Relaxed structures: YB6

In YB6, one Y atom in 4 was replaced by K, Ba or W. All runs used one cell of 28 atoms, in which the atoms and the lattice relaxed.

YB6 (Pm-3m), relaxed in N12 (VASP):
{"group": "Pm-3m", "cell": {"a": 4.053}, "sites": [["B", "6f", 0.198, 0.5, 0.5], ["Y", "1a", 0, 0, 0]]}

YB6 (Pm-3m), relaxed in r2SCAN+rVV10 (our DFT code):
{"group": "Pm-3m", "cell": {"a": 4.085}, "sites": [["B", "6f", 0.1988, 0.5, 0.5], ["Y", "1a", 0, 0, 0]]}

K substituting for Y in YB6 (Pm-3m), 1 in 4, relaxed in r2SCAN (our DFT code):
{"group": "Im-3m", "cell": {"a": 8.228}, "sites": [["B", "48k", 0.1001, 0.2495, 0.2495], ["K", "2a", 0, 0, 0], ["Y", "6b", 0, 0, 0.5]]}

K substituting for Y in YB6 (Pm-3m), 1 in 4, relaxed in PBEsol (our DFT code):
{"group": "Im-3m", "cell": {"a": 8.202}, "sites": [["B", "48k", 0.1, 0.2496, 0.2496], ["K", "2a", 0, 0, 0], ["Y", "6b", 0, 0, 0.5]]}

K substituting for Y in YB6 (Pm-3m), 1 in 4, relaxed in N12 (VASP):
{"group": "Im-3m", "cell": {"a": 8.162}, "sites": [["B", "48k", 0.0996, 0.2495, 0.2495], ["K", "2a", 0, 0, 0], ["Y", "6b", 0, 0, 0.5]]}

K substituting for Y in YB6 (Pm-3m), 1 in 4, relaxed in r2SCAN+rVV10 (our DFT code):
{"group": "Im-3m", "cell": {"a": 8.218}, "sites": [["B", "48k", 0.1, 0.2495, 0.2495], ["K", "2a", 0, 0, 0], ["Y", "6b", 0, 0, 0.5]]}

K substituting for Y in YB6 (Pm-3m), 1 in 4, relaxed in HSE06 (our DFT code):
{"group": "Im-3m", "cell": {"a": 8.215}, "sites": [["B", "48k", 0.1003, 0.2495, 0.2495], ["K", "2a", 0, 0, 0], ["Y", "6b", 0, 0, 0.5]]}

Ba substituting for Y in YB6 (Pm-3m), 1 in 4, relaxed in r2SCAN (our DFT code):
{"group": "Im-3m", "cell": {"a": 8.262}, "sites": [["B", "48k", 0.1001, 0.2505, 0.2505], ["Ba", "2a", 0, 0, 0], ["Y", "6b", 0, 0, 0.5]]}

Ba substituting for Y in YB6 (Pm-3m), 1 in 4, relaxed in PBEsol (our DFT code):
{"group": "Im-3m", "cell": {"a": 8.229}, "sites": [["B", "48k", 0.0999, 0.2504, 0.2504], ["Ba", "2a", 0, 0, 0], ["Y", "6b", 0, 0, 0.5]]}

Ba substituting for Y in YB6 (Pm-3m), 1 in 4, relaxed in N12 (VASP):
{"group": "Im-3m", "cell": {"a": 8.19}, "sites": [["B", "48k", 0.0995, 0.2504, 0.2504], ["Ba", "2a", 0, 0, 0], ["Y", "6b", 0, 0, 0.5]]}

Ba substituting for Y in YB6 (Pm-3m), 1 in 4, relaxed in r2SCAN+rVV10 (our DFT code):
{"group": "Im-3m", "cell": {"a": 8.252}, "sites": [["B", "48k", 0.1, 0.2505, 0.2505], ["Ba", "2a", 0, 0, 0], ["Y", "6b", 0, 0, 0.5]]}

Ba substituting for Y in YB6 (Pm-3m), 1 in 4, relaxed in HSE06 (our DFT code):
{"group": "Im-3m", "cell": {"a": 8.244}, "sites": [["B", "48k", 0.1002, 0.2505, 0.2505], ["Ba", "2a", 0, 0, 0], ["Y", "6b", 0, 0, 0.5]]}

W substituting for Y in YB6 (Pm-3m), 1 in 4, relaxed in r2SCAN (our DFT code):
28
Lattice="4.1268 4.0725 4.069 -4.1268 4.0725 -4.069 -4.1344 -4.0725 4.0766" pbc="T T T"
B -5.007 2.199 -2.191
B -3.355 2.208 -2.203
B -6.071 2.034 -0.799
B -2.255 2.05 -0.821
W -6.982 -0.001 0.008
Y -0.305 4.071 0.005
B -6.075 2.033 0.815
B -2.258 2.049 0.829
B -0.88 1.871 1.878
B 0.772 1.862 1.866
B -6.073 -0.808 2.042
B -6.073 0.806 2.042
B 1.871 3.246 2.023
B -1.942 3.265 2.043
B -1.942 4.878 2.043
B 1.871 4.897 2.023
B -2.259 -0.826 2.054
B -2.259 0.824 2.054
B -5.011 -2.202 2.208
B -3.359 -2.209 2.212
B -5.011 2.2 2.208
B -3.359 2.207 2.212
B 1.872 2.021 3.248
B -1.944 2.037 3.27
Y -0.313 -0.001 4.086
Y 0.114 4.071 4.07
B -1.948 2.037 4.884
B 1.869 2.021 4.898

W substituting for Y in YB6 (Pm-3m), 1 in 4, relaxed in PBEsol (our DFT code):
28
Lattice="4.1125 4.0542 4.0517 -4.1125 4.0542 -4.0517 -4.1176 -4.0542 4.0567" pbc="T T T"
B -4.991 2.211 -2.206
B -3.342 2.225 -2.222
B -6.023 2.023 -0.798
B -2.273 2.047 -0.82
W -6.95 -0.001 0.006
Y -0.312 4.053 0.004
B -6.025 2.022 0.811
B -2.275 2.046 0.827
B -0.878 1.841 1.846
B 0.771 1.827 1.83
B -6.025 -0.805 2.03
B -6.025 0.803 2.03
B -1.91 3.249 2.034
B 1.84 3.229 2.008
B -1.91 4.857 2.034
B 1.84 4.877 2.008
B -2.275 -0.825 2.051
B -2.275 0.822 2.051
B -4.993 -2.214 2.219
B -3.344 -2.227 2.23
B -4.993 2.211 2.219
B -3.344 2.225 2.23
B 1.84 2.005 3.232
B -1.91 2.029 3.254
Y -0.315 -0.001 4.063
Y 0.13 4.053 4.053
B -1.913 2.03 4.862
B 1.838 2.005 4.879

W substituting for Y in YB6 (Pm-3m), 1 in 4, relaxed in N12 (VASP):
28
Lattice="4.0998 4.0423 4.0464 -4.0998 4.0423 -4.0464 -4.0914 -4.0423 4.0378" pbc="T T T"
B -4.964 2.205 -2.21
B -3.331 2.212 -2.215
B -5.995 2.019 -0.802
B -2.259 2.036 -0.815
W -6.946 -0.001 -0.003
Y -3.979 -0.001 0.003
Y -0.335 4.041 0.001
B -5.99 2.02 0.796
B -2.256 2.037 0.817
B -0.864 1.835 1.836
B 0.769 1.828 1.832
B -5.992 -0.8 2.018
B -2.255 -0.817 2.039
B -5.992 0.798 2.018
B -2.255 0.815 2.039
B -1.897 3.242 2.022
B 1.842 3.225 2.009
B -1.897 4.84 2.022
B 1.842 4.857 2.009
B -4.959 -2.206 2.203
B -3.327 -2.216 2.216
B -4.959 2.204 2.203
B -3.327 2.214 2.216
B -1.895 2.021 3.244
B 1.841 2.004 3.232
Y -0.324 -0.001 4.025
B -1.89 2.02 4.842
B 1.844 2.003 4.863

W substituting for Y in YB6 (Pm-3m), 1 in 4, relaxed in r2SCAN+rVV10 (our DFT code):
28
Lattice="4.1212 4.066 4.064 -4.1212 4.066 -4.064 -4.1253 -4.066 4.068" pbc="T T T"
B -4.999 2.201 -2.196
B -3.351 2.209 -2.206
B -6.055 2.031 -0.8
B -2.258 2.047 -0.82
W -6.976 -0.001 0.005
Y -0.293 4.065 0.004
B -6.057 2.03 0.811
B -2.26 2.047 0.827
B -0.878 1.863 1.868
B 0.77 1.855 1.858
B -6.057 -0.806 2.036
B -6.057 0.804 2.036
B 1.863 3.241 2.02
B -1.934 3.26 2.038
B -1.934 4.87 2.038
B 1.863 4.889 2.02
B -2.26 -0.825 2.051
B -2.26 0.822 2.051
B -5.001 -2.203 2.208
B -3.353 -2.211 2.214
B -5.001 2.201 2.208
B -3.353 2.209 2.214
B 1.863 2.017 3.244
B -1.934 2.033 3.264
Y -0.294 -0.001 4.075
Y 0.109 4.065 4.064
B -1.936 2.033 4.875
B 1.861 2.017 4.891

W substituting for Y in YB6 (Pm-3m), 1 in 4, relaxed in HSE06 (our DFT code):
28
Lattice="4.1191 4.0636 4.0612 -4.1191 4.0636 -4.0612 -4.1236 -4.0636 4.0658" pbc="T T T"
B -4.998 2.199 -2.195
B -3.346 2.207 -2.204
B -6.051 2.028 -0.799
B -2.255 2.046 -0.822
W -6.973 -0.001 0.006
Y -0.308 4.062 0.004
B -6.053 2.028 0.811
B -2.257 2.046 0.829
B -0.879 1.862 1.867
B 0.773 1.855 1.857
B -6.054 -0.807 2.035
B -6.054 0.804 2.035
B 1.865 3.237 2.017
B -1.932 3.257 2.038
B -1.932 4.868 2.038
B 1.865 4.888 2.017
B -2.257 -0.827 2.051
B -2.257 0.824 2.051
B -5 -2.202 2.207
B -3.348 -2.209 2.212
B -5 2.2 2.207
B -3.348 2.207 2.212
B 1.864 2.015 3.239
B -1.932 2.034 3.262
Y -0.309 -0.001 4.071
Y 0.103 4.062 4.062
B -1.934 2.034 4.873
B 1.862 2.015 4.89
